Relaxed structures: HoCo3B2

In HoCo3B2, every Co atom was replaced by Fe or Ni. Each began in the structure of HoCo3B2, and the atoms and the lattice relaxed within its symmetry.

HoCo3B2 (P6/mmm), spin-polarized, relaxed in PBEsol (our DFT code):
{"group": "P6/mmm", "cell": {"a": 4.938, "c": 2.959}, "sites": [["B", "2c", "1/3", "2/3", 0], ["Co", "3g", 0, 0.5, 0.5], ["Ho", "1a", 0, 0, 0]]}

HoCo3B2 (P6/mmm), spin-polarized, relaxed in LDA+U (VASP):
{"group": "P6/mmm", "cell": {"a": 4.907, "c": 2.932}, "sites": [["B", "2c", "1/3", "2/3", 0], ["Co", "3g", 0, 0.5, 0.5], ["Ho", "1a", 0, 0, 0]]}

HoCo3B2 (P6/mmm), spin-polarized, relaxed in r2SCAN (VASP):
{"group": "P6/mmm", "cell": {"a": 5.018, "c": 2.927}, "sites": [["B", "2c", "1/3", "2/3", 0], ["Co", "3g", 0, 0.5, 0.5], ["Ho", "1a", 0, 0, 0]]}

HoFe3B2 (P6/mmm), spin-polarized, relaxed in r2SCAN (VASP) (doubtful):
{"group": "P6/mmm", "cell": {"a": 5.059, "c": 3.069}, "sites": [["B", "2c", "1/3", "2/3", 0], ["Fe", "3g", 0, 0.5, 0.5], ["Ho", "1a", 0, 0, 0]]}

HoNi3B2 (P6/mmm), spin-polarized, not the ground state, unstable to distortion according to a learned potential, relaxed in LDA+U (VASP):
{"group": "P6/mmm", "cell": {"a": 4.858, "c": 3.085}, "sites": [["B", "2c", "1/3", "2/3", 0], ["Ho", "1a", 0, 0, 0], ["Ni", "3g", 0, 0.5, 0.5]]}

HoNi3B2 (P6/mmm), spin-polarized, not the ground state, unstable to distortion according to a learned potential, relaxed in r2SCAN (VASP):
{"group": "P6/mmm", "cell": {"a": 4.949, "c": 3.104}, "sites": [["B", "2c", "1/3", "2/3", 0], ["Ho", "1a", 0, 0, 0], ["Ni", "3g", 0, 0.5, 0.5]]}
